Relaxed structures: YAgSe2

In YAgSe2, every Ag atom was replaced by Li, Na or K. Each began in the structure of YAgSe2, and the atoms and the lattice relaxed within its symmetry.

YAgSe2 (P-3m1), relaxed in LDA (GPAW):
{"group": "P-3m1", "cell": {"a": 3.976, "c": 6.451}, "sites": [["Ag", "1a", 0, 0, 0], ["Se", "2d", "1/3", "2/3", 0.2458], ["Y", "1b", 0, 0, 0.5]]}

YLiSe2 (P-3m1), relaxed in LDA (GPAW):
{"group": "P-3m1", "cell": {"a": 3.912, "c": 6.523}, "sites": [["Li", "1a", 0, 0, 0], ["Se", "2d", "1/3", "2/3", 0.244], ["Y", "1b", 0, 0, 0.5]]}

YLiSe2 (P-3m1), relaxed in r2SCAN (VASP):
{"group": "P-3m1", "cell": {"a": 4.006, "c": 6.711}, "sites": [["Li", "1a", 0, 0, 0], ["Se", "2d", "1/3", "2/3", 0.249], ["Y", "1b", 0, 0, 0.5]]}

YNaSe2 (P-3m1), relaxed in PBEsol (VASP):
{"group": "P-3m1", "cell": {"a": 4.042, "c": 7.18}, "sites": [["Na", "1a", 0, 0, 0], ["Se", "2d", "1/3", "2/3", 0.2727], ["Y", "1b", 0, 0, 0.5]]}

YNaSe2 (P-3m1), relaxed in LDA (GPAW):
{"group": "P-3m1", "cell": {"a": 3.992, "c": 7.038}, "sites": [["Na", "1a", 0, 0, 0], ["Se", "2d", "1/3", "2/3", 0.2696], ["Y", "1b", 0, 0, 0.5]]}

YKSe2 (P-3m1), relaxed in PBEsol (VASP):
{"group": "P-3m1", "cell": {"a": 4.115, "c": 7.798}, "sites": [["K", "1a", 0, 0, 0], ["Se", "2d", "1/3", "2/3", 0.2957], ["Y", "1b", 0, 0, 0.5]]}

YKSe2 (P-3m1), relaxed in LDA (GPAW):
{"group": "P-3m1", "cell": {"a": 4.059, "c": 7.643}, "sites": [["K", "1a", 0, 0, 0], ["Se", "2d", "1/3", "2/3", 0.2927], ["Y", "1b", 0, 0, 0.5]]}

YKSe2 (P-3m1), held on the lattice of YAgSe2, relaxed in PBEsol (VASP):
{"group": "P-3m1", "cell": {"a": 4.02, "c": 6.55}, "sites": [["K", "1a", 0, 0, 0], ["Se", "2d", "1/3", "2/3", 0.2763], ["Y", "1b", 0, 0, 0.5]]}

YKSe2 (P-3m1), held on the lattice of YAgSe2, relaxed in LDA (GPAW):
{"group": "P-3m1", "cell": {"a": 3.976, "c": 6.45}, "sites": [["K", "1a", 0, 0, 0], ["Se", "2d", "1/3", "2/3", 0.2743], ["Y", "1b", 0, 0, 0.5]]}

YKSe2 (P-3m1), held on the lattice of YAgSe2, relaxed in r2SCAN (VASP):
{"group": "P-3m1", "cell": {"a": 4.076, "c": 6.701}, "sites": [["K", "1a", 0, 0, 0], ["Se", "2d", "1/3", "2/3", 0.2782], ["Y", "1b", 0, 0, 0.5]]}
